Relaxed structures: NaLaTi2O6

In NaLaTi2O6, every Ti atom was replaced by Zr, Nb, Sn or Hf. Each began in the structure of NaLaTi2O6, and the atoms and the lattice relaxed within its symmetry.

NaLaZr2O6 (P4/mmm), unstable to distortion according to a learned potential, relaxed in PBEsol (GPAW):
{"group": "P4/mmm", "cell": {"a": 4.059, "c": 8.294}, "sites": [["La", "1b", 0, 0, 0.5], ["Na", "1a", 0, 0, 0], ["O", "1c", 0.5, 0.5, 0], ["O", "1d", 0.5, 0.5, 0.5], ["O", "4i", 0, 0.5, 0.2843], ["Zr", "2h", 0.5, 0.5, 0.2467]]}

NaLaNb2O6 (P4/mmm), unstable to distortion according to a learned potential, relaxed in PBEsol (GPAW):
{"group": "P4/mmm", "cell": {"a": 4.0, "c": 7.932}, "sites": [["La", "1b", 0, 0, 0.5], ["Na", "1a", 0, 0, 0], ["Nb", "2h", 0.5, 0.5, 0.2473], ["O", "1c", 0.5, 0.5, 0], ["O", "1d", 0.5, 0.5, 0.5], ["O", "4i", 0, 0.5, 0.266]]}

NaLaSn2O6 (P4/mmm), unstable to distortion according to a learned potential, relaxed in PBEsol (GPAW):
{"group": "P4/mmm", "cell": {"a": 4.014, "c": 8.155}, "sites": [["La", "1b", 0, 0, 0.5], ["Na", "1a", 0, 0, 0], ["O", "1c", 0.5, 0.5, 0], ["O", "1d", 0.5, 0.5, 0.5], ["O", "4i", 0, 0.5, 0.2815], ["Sn", "2h", 0.5, 0.5, 0.2447]]}

NaLaZr2O6 (P4/mmm), held on the lattice of NaLaTi2O6, relaxed in r2SCAN (VASP):
{"group": "P4/mmm", "cell": {"a": 3.866, "c": 7.827}, "sites": [["La", "1b", 0, 0, 0.5], ["Na", "1a", 0, 0, 0], ["O", "1c", 0.5, 0.5, 0], ["O", "1d", 0.5, 0.5, 0.5], ["O", "4i", 0, 0.5, 0.283], ["Zr", "2h", 0.5, 0.5, 0.2432]]}
